Relaxed structures: MgSiAs2

In MgSiAs2, one Si atom in 8 was replaced by Ga or Sn. All runs used one cell of 32 atoms, in which the atoms and the lattice relaxed.

Ga substituting for Si in MgSiAs2 (I-42d), 1 in 8, relaxed in r2SCAN (VASP):
{"group": "I-4", "cell": {"a": 8.377, "c": 21.469}, "sites": [["As", "8g", 0.0169, 0.7361, 0.6901], ["As", "8g", 0.0172, 0.2317, 0.4375], ["As", "8g", 0.0195, 0.7292, 0.1863], ["As", "8g", 0.0198, 0.2382, 0.9349], ["Ga", "2a", 0, 0, 0], ["Mg", "4e", 0, 0, 0.2457], ["Mg", "4f", 0, 0.5, 0.5015], ["Mg", "8g", 0.248, 0.2511, 0.6254], ["Si", "2b", 0, 0, 0.5], ["Si", "2c", 0, 0.5, 0.25], ["Si", "2d", 0, 0.5, 0.75], ["Si", "8g", 0.2453, 0.7507, 0.6255]]}

Ga substituting for Si in MgSiAs2 (I-42d), 1 in 8, relaxed in PBEsol (GPAW):
{"group": "I-4", "cell": {"a": 8.415, "c": 21.306}, "sites": [["As", "8g", 0.0169, 0.2317, 0.4375], ["As", "8g", 0.0173, 0.7371, 0.6907], ["As", "8g", 0.0194, 0.7285, 0.1858], ["As", "8g", 0.0195, 0.2386, 0.9347], ["Ga", "2a", 0, 0, 0], ["Mg", "4e", 0, 0, 0.2443], ["Mg", "4f", 0, 0.5, 0.5014], ["Mg", "8g", 0.247, 0.251, 0.6258], ["Si", "2b", 0, 0, 0.5], ["Si", "2c", 0, 0.5, 0.25], ["Si", "2d", 0, 0.5, 0.75], ["Si", "8g", 0.2448, 0.7512, 0.6255]]}

Sn substituting for Si in MgSiAs2 (I-42d), 1 in 8, relaxed in r2SCAN (VASP):
{"group": "I-4", "cell": {"a": 8.391, "c": 21.689}, "sites": [["As", "8g", 0.0172, 0.7373, 0.6914], ["As", "8g", 0.0178, 0.2507, 0.9303], ["As", "8g", 0.0182, 0.2308, 0.4374], ["As", "8g", 0.0202, 0.7282, 0.1865], ["Mg", "4e", 0, 0, 0.2444], ["Mg", "4f", 0, 0.5, 0.0009], ["Mg", "8g", 0.2451, 0.7533, 0.372], ["Si", "2b", 0, 0, 0.5], ["Si", "2c", 0, 0.5, 0.25], ["Si", "2d", 0, 0.5, 0.75], ["Si", "8g", 0.2437, 0.7544, 0.6272], ["Sn", "2a", 0, 0, 0]]}

Sn substituting for Si in MgSiAs2 (I-42d), 1 in 8, relaxed in PBEsol (GPAW):
{"group": "I-4", "cell": {"a": 8.424, "c": 21.526}, "sites": [["As", "8g", 0.0171, 0.2505, 0.9302], ["As", "8g", 0.0177, 0.7377, 0.6918], ["As", "8g", 0.0181, 0.2307, 0.4374], ["As", "8g", 0.0201, 0.7278, 0.1862], ["Mg", "4e", 0, 0, 0.2434], ["Mg", "4f", 0, 0.5, 0.0012], ["Mg", "8g", 0.2446, 0.7539, 0.3717], ["Si", "2b", 0, 0, 0.5], ["Si", "2c", 0, 0.5, 0.25], ["Si", "2d", 0, 0.5, 0.75], ["Si", "8g", 0.2437, 0.7544, 0.6271], ["Sn", "2a", 0, 0, 0]]}
